Relaxed structures: LaAu3Ge

Films of LaAu3Ge with (010) faces were cut to different thicknesses. Each has the bulk's composition, and bare surfaces. Indices refer to the conventional cell of the ordered crystal (Cm). The in-plane lattice was held at the bulk's, and all atoms relaxed.

The (010) surface of LaAu3Ge (Cm), 6.5 Å film, relaxed in PBEsol:
10
Lattice="6.1352 0.0001 0 -1.099 5.2551 0 0 0 19.0136" pbc="T T F"
Ge -0.112 4.983 7.147
Au -0.173 2.41 7.173
La 2.743 2.779 7.689
Au 5.095 0.136 8.574
Au 2.412 0.151 9.189
Au 4.93 2.778 9.824
Au 1.478 2.764 10.44
La 0.225 0.152 11.325
Au 2.345 5.038 11.841
Ge 3.505 2.355 11.866

The (010) surface of LaAu3Ge (Cm), 9.7 Å film, relaxed in PBEsol:
15
Lattice="6.1352 0.0001 0 -1.099 5.2551 0 0 0 22.2539" pbc="T T F"
Au -0.007 2.302 6.765
Ge 0.095 4.839 7.416
Au 4.955 0.181 8.071
La 2.564 2.649 8.111
Au 5.353 3.08 9.32
Au 2.696 0.031 9.663
La 5.873 0.164 11.127
Ge 3.663 2.187 11.127
Au 1.319 2.863 11.127
Au 2.696 0.031 12.591
Au 5.353 3.08 12.934
La 2.564 2.649 14.143
Au 4.955 0.181 14.183
Ge 0.095 4.839 14.838
Au -0.007 2.302 15.489

The (010) surface of LaAu3Ge (Cm), 13.0 Å film, relaxed in PBEsol:
20
Lattice="6.1352 0.0001 0 -1.099 5.2551 0 0 0 25.4943" pbc="T T F"
Au 0.072 2.217 6.768
Ge 0.09 4.765 7.341
Au 5.017 0.14 8.139
La 2.591 2.606 8.193
Au 5.414 2.997 9.33
Au 1.568 5.185 9.542
La 5.958 0.134 11.194
Ge 3.733 2.358 11.205
Au 1.305 2.895 11.234
Au 2.834 0.25 12.345
Au 5.352 2.878 13.149
Au 4.923 0.268 14.26
La 2.341 2.761 14.3
Ge 0.116 4.985 14.29
Au 5.185 2.558 15.952
Au 2.896 0.369 16.165
La -1.026 5.233 17.302
Au 1.4 2.767 17.355
Ge 3.707 2.138 18.153
Au 2.59 4.844 18.727
